Tetragonal YScCu6 from first principles

YScCu6 was built from YScZn6 (P4/mmm) by replacing Zn by Cu.

Method
We optimised the atoms and lattice with plane-wave r2SCAN in our DFT code, keeping the symmetry. For comparison we relaxed it with the hybrid HSE06 (our DFT code), PBEsol (our DFT code) and the machine-learned potential MACE-MPA-0.

Computing times, on virtual CPUs of a shared AMD EPYC server
Method | k-points | One run
r2SCAN (our DFT code) | 8×8×6 | 66 s on 1 CPU
PBEsol (our DFT code) | 8×8×6 | 44 s on 1 CPU
revTPSS (VASP) | 8×8×6 | not given
HSE06 (our DFT code) | 7×7×5 | 49 s on 6 CPUs
MACE-MPA-0 | n/a | under 1 s on 1 CPU
One run is the wall time to compute the 8-atom cell from scratch, at fixed geometry with those k-points, plus any analysis of its bands, orbitals and charges, which differs between methods.

A machine-learned potential finds that this structure, once disturbed, distorts and gains at least 53 meV per atom. Relaxed with PBEsol (VASP) in place of PBEsol (our DFT code), this cell has proportions that differ by 2%, so its geometry is uncertain. HSE06 tends to make a metal's bands too wide and its moments too large, so a GGA is often nearer to measurement. The density of states is a broadened average over interpolated bands, and can be 20% or more from the value at the Fermi level itself.

Structure
The crystal is tetragonal (P4/mmm). Its primitive cell in POSCAR format:
YScCu6
1.0
4.301 0 0
0 4.301 0
0 0 6.4674
Sc Cu Y
1 6 1
Direct
0.5 0.5 0.5
0 0 0.5
0.5 0.5 0
0 0.5 0.2719
0 0.5 0.7281
0.5 0 0.2719
0.5 0 0.7281
0 0 0

Stability
At 0 K, PBEsol finds it unstable, with imaginary vibration at the zone centre (down to 56i cm⁻¹).

Properties
Property | Method and value
Formation energy (eV/atom) | r2SCAN gives −0.097, HSE06 gives −0.114, PBEsol gives −0.101, MACE-MPA-0 gives −0.121
Volume per atom (Å³) | r2SCAN gives 14.95, HSE06 gives 15.58, PBEsol gives 14.63, MACE-MPA-0 gives 15.37
Bulk modulus (GPa) | HSE06 gives 89
Density of states at E_F (states/eV per atom) | r2SCAN gives 0.56, HSE06 gives 0.43, PBEsol gives 0.58
Shear modulus (GPa) | HSE06 gives 7
Debye temperature from elasticity (K) | HSE06 gives 133
Highest phonon at Γ (cm⁻¹) | HSE06 gives 248, PBEsol gives 265, MACE-MPA-0 gives 241

It has no band gap in r2SCAN. It has none in HSE06 either. TM in the program VASP has no result, as its relaxation didn't settle in 14 steps.